Monoclinic InScY4Sb6 from first principles

InScY4Sb6 was built from InGaAl4N6 (Cm; itself made from AlN by substitution) by replacing Al by Y, then replacing N by Sb, then replacing Ga by Sc.

r2SCAN: meta-GGA DFT (our DFT code), gave the structure
PBEsol: plane-wave DFT (our DFT code), relaxed for itself
MACE-MPA-0: machine-learned potential, relaxed for itself

Computing times, on virtual CPUs of a shared AMD EPYC server
Method | k-points | One run
r2SCAN (our DFT code) | 6×6×3 | 91 s on 2 CPUs
PBEsol (our DFT code) | 6×6×3 | 2.2 min on 1 CPU
MS-B86bl (VASP) | 6×6×3 | not given
r2SCAN+SOC (our DFT code) | 6×6×3 | 2.3 min on 6 CPUs
HISS (our DFT code) | 6×6×3 | 2 min on 8 CPUs
HSE06 (VASP) | 4×4×2 | not given
MACE-MPA-0 | n/a | under 1 s on 1 CPU
One run is the wall time to compute the 12-atom cell from scratch, at fixed geometry with those k-points, plus any analysis of its bands, orbitals and charges, which differs between methods.

An atom moved by 0.8 Å as the cell relaxed, so its bonds may not be those that it was built with.

{"space_group": "Cm (No. 8)", "abc_angstrom": [15.296, 5.074, 11.011], "angles": [90, 91.51, 90], "sites": [["Sb", "2a", 0.877, 0, 0.2092], ["Sb", "2a", 0.2406, 0, 0.9287], ["Sb", "2a", 0.5342, 0, 0.8561], ["Sb", "2a", 0.9254, 0, 0.589], ["Sb", "2a", 0.1963, 0, 0.5474], ["Sb", "2a", 0.5983, 0, 0.2435], ["Y", "2a", 0.4258, 0, 0.0794], ["Y", "2a", 0.3635, 0, 0.7074], ["Y", "2a", 0.0407, 0, 0.3685], ["Y", "2a", 0.7592, 0, 0.4257], ["Sc", "2a", 0.0806, 0, 0.7528], ["In", "2a", 0.7185, 0, 0.0523]]}

Formation energy (eV/atom): r2SCAN gives −0.884, PBEsol gives −0.659, MACE-MPA-0 gives −0.688
Volume per atom (Å³): r2SCAN gives 35.60, PBEsol gives 34.39, MACE-MPA-0 gives 35.70
Bulk modulus (GPa): PBEsol gives 46, MACE-MPA-0 gives 45
Shear modulus (GPa): PBEsol gives 8, MACE-MPA-0 gives 12

It has no band gap in r2SCAN.

At 0 K, r2SCAN finds no imaginary vibration at the zone centre, though PBEsol in the program VASP finds almost no stiffness against one strain.